Orthorhombic TiTa2NiAl8 from first principles

TiTa2NiAl8 was derived from TiTa2CoAl8 (Pmm2; itself made from TiAl2 by substitution) by replacing Co by Ni.

How was it computed?
We optimised the atoms and lattice with plane-wave r2SCAN in VASP, keeping the symmetry. We then ran TASK (VASP) on the result. For comparison we relaxed it with the machine-learned potential PET-OMat-S.

Computing times, on virtual CPUs of a shared Intel Xeon server
Method | k-points | One run
r2SCAN (VASP) | 9×9×3 | not given
r2SCAN (GPAW) | 9×9×3 | 3.7 min on 8 CPUs
TASK (VASP) | 9×9×3 | not given
PET-OMat-S | n/a | under 1 s on 1 CPU
One run is the wall time to compute the 12-atom cell from scratch, at fixed geometry with those k-points, plus any analysis of its bands, orbitals and charges, which differs between methods.

The properties listed below are for a state with no moment on Ni. TASK is a meta-GGA for band gaps, whose exchange depends strongly on the kinetic energy density, with LDA correlation. The density of states is a broadened average over interpolated bands, and can be 20% or more from the value at the Fermi level itself.

Where are the atoms?
Orthorhombic, Pmm2 (No. 25), with a = 3.916 Å, b = 3.918 Å, c = 11.852 Å
Al 1c (1/2, 0, 0.9959), 1b (0, 1/2, 0.9969), 1d (1/2, 1/2, 0.1748), 1d (1/2, 1/2, 0.8129), 1a (0, 0, 0.5145), 1d (1/2, 1/2, 0.5117), 1b (0, 1/2, 0.6666), 1b (0, 1/2, 0.3362)
Ti 1c (1/2, 0, 0.3477)
Ni 1c (1/2, 0, 0.6512)
Ta 1a (0, 0, 0.8358), 1a (0, 0, 0.1560)

What does the calculation predict?
Property | Method and value
Formation energy (eV/atom) | r2SCAN gives −0.325, PET-OMat-S gives −0.295
Volume per atom (Å³) | r2SCAN gives 15.15, PET-OMat-S gives 15.46
Bulk modulus (GPa) | PET-OMat-S gives 122
Density of states within 0.4 eV of E_F (states/eV per atom) | r2SCAN gives 0.45, TASK gives 0.40

It has no band gap in r2SCAN. The force field EAM has no result, as its cell changes shape by over a third as it relaxes.

What is known of its stability?
At 0 K, PET-OMat-S finds no imaginary vibration in a supercell of 48 atoms.